Relaxed structures: TaNbP2

In TaNbP2, one P atom in 18 (next to 4 Nb and 2 Ta) was replaced by Si or S. All runs used one cell of 36 atoms, in which the atoms and the lattice relaxed.

Si substituting for P (next to 4 Nb and 2 Ta) in TaNbP2 (Imm2), 1 in 18, relaxed in PBEsol:
{"group": "Imm2", "cell": {"a": 9.913, "b": 10.012, "c": 11.287}, "sites": [["Nb", "2b", 0, 0.5, 0.833], ["Nb", "4c", 0.1667, 0, 0.3338], ["Nb", "4d", 0, 0.1661, 0.8339], ["Nb", "8e", 0.1687, 0.3305, 0.3331], ["P", "2a", 0, 0, 0.1654], ["P", "4c", 0.1658, 0.5, 0.6645], ["P", "4c", 0.1685, 0, 0.9159], ["P", "4d", 0, 0.1668, 0.416], ["P", "4d", 0, 0.3333, 0.1672], ["P", "8e", 0.1655, 0.334, 0.9164], ["P", "8e", 0.1666, 0.1657, 0.6655], ["Si", "2b", 0, 0.5, 0.4153], ["Ta", "2a", 0, 0, 0.5824], ["Ta", "4c", 0.1661, 0.5, 0.0835], ["Ta", "4d", 0, 0.3312, 0.5847], ["Ta", "8e", 0.1669, 0.1666, 0.0831]]}

S substituting for P (next to 4 Nb and 2 Ta) in TaNbP2 (Imm2), 1 in 18, relaxed in PBEsol:
{"group": "Imm2", "cell": {"a": 9.911, "b": 9.927, "c": 11.333}, "sites": [["Nb", "2b", 0, 0.5, 0.8337], ["Nb", "4c", 0.1666, 0, 0.3333], ["Nb", "4d", 0, 0.167, 0.8332], ["Nb", "8e", 0.1664, 0.3337, 0.3334], ["P", "2a", 0, 0, 0.166], ["P", "4c", 0.1658, 0, 0.9161], ["P", "4c", 0.1664, 0.5, 0.6665], ["P", "4d", 0, 0.1666, 0.4162], ["P", "4d", 0, 0.333, 0.1653], ["P", "8e", 0.1666, 0.1671, 0.6661], ["P", "8e", 0.167, 0.3331, 0.9162], ["S", "2b", 0, 0.5, 0.4163], ["Ta", "2a", 0, 0, 0.5833], ["Ta", "4c", 0.1669, 0.5, 0.0831], ["Ta", "4d", 0, 0.3335, 0.5829], ["Ta", "8e", 0.1668, 0.1665, 0.083]]}
